Relaxed structures: Rh3Si2

One point defect at a time was put into Rh3Si2: Rh vacancy (11-fold site); Si-on-Rh antisite (11-fold site); O interstitial. The perfect cell has 30 atoms. Its lattice was held, and the atoms relaxed.

A neutral Rh vacancy (11-fold site) in Rh3Si2 (P-3m1), 30-atom cell, relaxed in PBEsol (GPAW):
{"group": "P31m", "cell": {"a": 6.872, "c": 10.145}, "sites": [["Rh", "1a", 0, 0, 0.8342], ["Rh", "2b", "1/3", "2/3", 0.3384], ["Rh", "2b", "1/3", "2/3", 0.8369], ["Rh", "3c", 0, 0.3343, 0.6613], ["Rh", "3c", 0, 0.3362, 0.1654], ["Rh", "3c", 0, 0.6735, 0.0017], ["Rh", "3c", 0, 0.6746, 0.4968], ["Si", "1a", 0, 0, 0.1216], ["Si", "1a", 0, 0, 0.6], ["Si", "2b", "1/3", "2/3", 0.0984], ["Si", "2b", "1/3", "2/3", 0.5976], ["Si", "3c", 0, 0.3227, 0.3974], ["Si", "3c", 0, 0.333, 0.8991]]}

A neutral Si-on-Rh antisite (11-fold site) in Rh3Si2 (P-3m1), 30-atom cell, relaxed in PBEsol (GPAW):
{"group": "P31m", "cell": {"a": 6.872, "c": 10.145}, "sites": [["Rh", "1a", 0, 0, 0.8399], ["Rh", "2b", "1/3", "2/3", 0.3375], ["Rh", "2b", "1/3", "2/3", 0.8363], ["Rh", "3c", 0, 0.3267, 0.1698], ["Rh", "3c", 0, 0.3357, 0.66], ["Rh", "3c", 0, 0.6643, 0.0031], ["Rh", "3c", 0, 0.6837, 0.4928], ["Si", "1a", 0, 0, 0.0861], ["Si", "1a", 0, 0, 0.3251], ["Si", "1a", 0, 0, 0.6107], ["Si", "2b", "1/3", "2/3", 0.1007], ["Si", "2b", "1/3", "2/3", 0.5992], ["Si", "3c", 0, 0.335, 0.8988], ["Si", "3c", 0, 0.3459, 0.4057]]}

A neutral O interstitial in Rh3Si2 (P-3m1), 30-atom cell, relaxed in PBEsol (GPAW):
31
Lattice="-5.9513 0 3.436 -5.9513 0 -3.436 0 -10.1449 0" pbc="T T T"
Rh -5.932 -5.099 -3.333
Si -7.919 -0.978 -2.252
Rh -7.882 -8.486 -2.225
Rh -3.921 -8.5 -2.244
Si -7.917 -6.107 -2.222
Si -3.941 -6.145 -2.232
Rh -3.936 -3.348 -2.235
Si -5.771 -4.229 -1.175
Si -5.895 -9.151 -1.104
Si -9.877 -9.139 -1.108
Si -1.931 -9.139 -1.089
Rh -9.909 -6.754 -1.104
Rh -1.951 -6.754 -1.064
Rh -5.949 -6.746 -1.073
Si -2.017 -4.078 -1.092
Rh -9.882 -1.66 -1.11
Rh -1.931 -1.66 -1.084
Rh -5.833 -1.497 -1.14
Si -9.918 -4.078 -1.033
O -6.929 -3.176 -0.507
Rh -11.853 -10.104 0.013
Rh -7.885 -10.143 0.045
Rh -3.983 -5.099 0.042
Rh -3.89 -10.104 0.062
Rh -8.004 -5.148 0.114
Rh -2.083 -3.473 1.125
Rh -5.917 -8.486 1.177
Si -5.937 -6.107 1.206
Si -9.814 -0.964 1.159
Si -5.913 -0.978 1.223
Rh -5.92 -3.473 1.353
